Magnetic moments of Ti4Cr2Ge5 (Ibam)

The starting structure is Materials Project mp-1192266.

VASP relaxed the atoms and the lattice in PBE, with PBE PAW potentials (Ti_pv, Cr_pv, Ge_d), a 520 eV cutoff, Gaussian smearing of 0.1 eV and 5×5×5 k-points along the computed cell's own vectors. The spins are collinear and spin–orbit coupling is left out, so no moment has an orbital part. An atom's moment is the part within a sphere round it, so the atoms' moments needn't add up to the cell's. In a test, such moments on V to Ni lay typically 0.2 to 0.4 μB from measured ordered moments. In a test, a search of spin orders like the one below ended with antiparallel spins for three in four known antiferromagnets, and with parallel ones for seven in eight ferromagnets.

Computing times, on virtual CPUs of a shared server
Method | k-points | Work | Runs | Total CPU time
PBE (VASP) | 5×5×5 | 1 cell of 22 atoms, relaxed | 6 | 11 h
A total includes any relaxation, mostly from another method's geometry, and further runs for band edges, spin states, other properties or references, whose cells and meshes can differ.

The PBE formation energy is against the pure elements, each relaxed by the same method, and has no fitted corrections. In a test on known compounds, such values lay typically 0.05 eV per atom from measured enthalpies, and over 0.18 in one case of ten. It doesn't show whether the crystal is stable against other compounds.

The crystal is orthorhombic (Ibam). Its 22-atom cell in JSON:
{"lattice_angstrom": [[0.0, 0.0, 5.0504], [7.8619, 0.0, 0.0], [-3.931, 8.2755, 2.5252]], "species": ["Ti", "Ti", "Ti", "Ti", "Ti", "Ti", "Ti", "Ti", "Cr", "Cr", "Cr", "Cr", "Ge", "Ge", "Ge", "Ge", "Ge", "Ge", "Ge", "Ge", "Ge", "Ge"], "fractional": [[0.3564, 0.0384, 0.2871], [0.6436, 0.9616, 0.7129], [0.1436, 0.7513, 0.7129], [0.8564, 0.2487, 0.2871], [0.0642, 0.1971, 0.8717], [0.9358, 0.8029, 0.1283], [0.4358, 0.3254, 0.1283], [0.5642, 0.6746, 0.8717], [0.9427, 0.3073, 0.6146], [0.5573, 0.6927, 0.3854], [0.0573, 0.6927, 0.3854], [0.4427, 0.3073, 0.6146], [0.2144, 0.9883, 0.5712], [0.7856, 0.0117, 0.4288], [0.2856, 0.4171, 0.4288], [0.7144, 0.5829, 0.5712], [0.4277, 0.6701, 0.1447], [0.5723, 0.3299, 0.8553], [0.0723, 0.5254, 0.8553], [0.9277, 0.4746, 0.1447], [0.25, 0.0, 0.0], [0.75, 0.0, 0.0]]}

Spin moments in μB, in the same order of atoms:
PBE: 0.00 0.00 0.00 0.00 0.00 0.00 0.00 0.00 0.62 0.62 −0.62 −0.62 0.00 0.00 0.00 0.00 0.00 0.00 0.00 0.00 0.00 0.00

Property | Method and value
Net spin moment of the 22-atom cell | PBE gives 0.00 μB
Formation energy | PBE gives −0.478 eV/atom
Volume | PBE gives 14.94 Å³ per atom

In PBE the state given has antiparallel spins that cancel, and no gap or one of under 0.1 eV. Its spins started with sizes of 3 μB on Cr. The crystal was first relaxed from a start with parallel spins, and two other patterns of signs were then tried at that geometry. The lower lay 2 meV per atom of Cr below the first state, so it was relaxed in its turn and is the one given. The first had no atom with a moment of 0.1 μB or more, with a net moment of 0.00 μB for this cell. So small a difference leaves the true order open. The relaxation kept the symmetry of the atoms and their starting spins. Any distortions of under 0.02 Å were then averaged out.